Relaxed structures: RbScIn2Cl6

One point defect at a time was put into RbScIn2Cl6: Rb vacancy; Sc-on-In antisite (site 2 of 2). The perfect cell has 40 atoms. Its lattice was held, and the atoms relaxed.

A neutral Rb vacancy in RbScIn2Cl6 (R3), 40-atom cell, spin-polarized, relaxed in PBEsol:
{"group": "R3", "cell": {"a": 15.195, "c": 18.94}, "sites": [["Cl", "9b", 0, 0.1292, 0.6138], ["Cl", "9b", 0.0237, 0.792, 0.7653], ["Cl", "9b", 0.0268, 0.8785, 0.4605], ["Cl", "9b", 0.0392, 0.3402, 0.7698], ["Cl", "9b", 0.0408, 0.6754, 0.9139], ["Cl", "9b", 0.064, 0.2306, 0.9207], ["Cl", "9b", 0.1653, 0.1378, 0.0917], ["Cl", "9b", 0.1685, 0.0342, 0.2471], ["In", "3a", 0, 0, 0.1705], ["In", "3a", 0, 0, 0.7332], ["In", "9b", 0.0025, 0.5148, 0.711], ["In", "9b", 0.0031, 0.5136, 0.2193], ["Rb", "9b", 0.0171, 0.4908, 0.0061], ["Sc", "3a", 0, 0, 0.5305], ["Sc", "9b", 0.1693, 0.8162, 0.8356]]}

A neutral Sc-on-In antisite (site 2 of 2) in RbScIn2Cl6 (R3), 40-atom cell, spin-polarized, relaxed in PBEsol:
{"group": "R3", "cell": {"a": 15.195, "c": 18.94}, "sites": [["Cl", "9b", 0.0009, 0.8657, 0.0831], ["Cl", "9b", 0.0068, 0.7246, 0.2389], ["Cl", "9b", 0.0288, 0.878, 0.4841], ["Cl", "9b", 0.0354, 0.7696, 0.7457], ["Cl", "9b", 0.0704, 0.3682, 0.7439], ["Cl", "9b", 0.0785, 0.2428, 0.9029], ["Cl", "9b", 0.1363, 0.0174, 0.6349], ["Cl", "9b", 0.1491, 0.0162, 0.2381], ["In", "3a", 0, 0, 0.742], ["In", "9b", 0.0182, 0.5251, 0.2796], ["In", "9b", 0.1528, 0.811, 0.0301], ["Rb", "3a", 0, 0, 0.9442], ["Rb", "9b", 0.0329, 0.498, 0.0257], ["Sc", "3a", 0, 0, 0.1661], ["Sc", "3a", 0, 0, 0.5454], ["Sc", "9b", 0.1782, 0.7939, 0.8262]]}
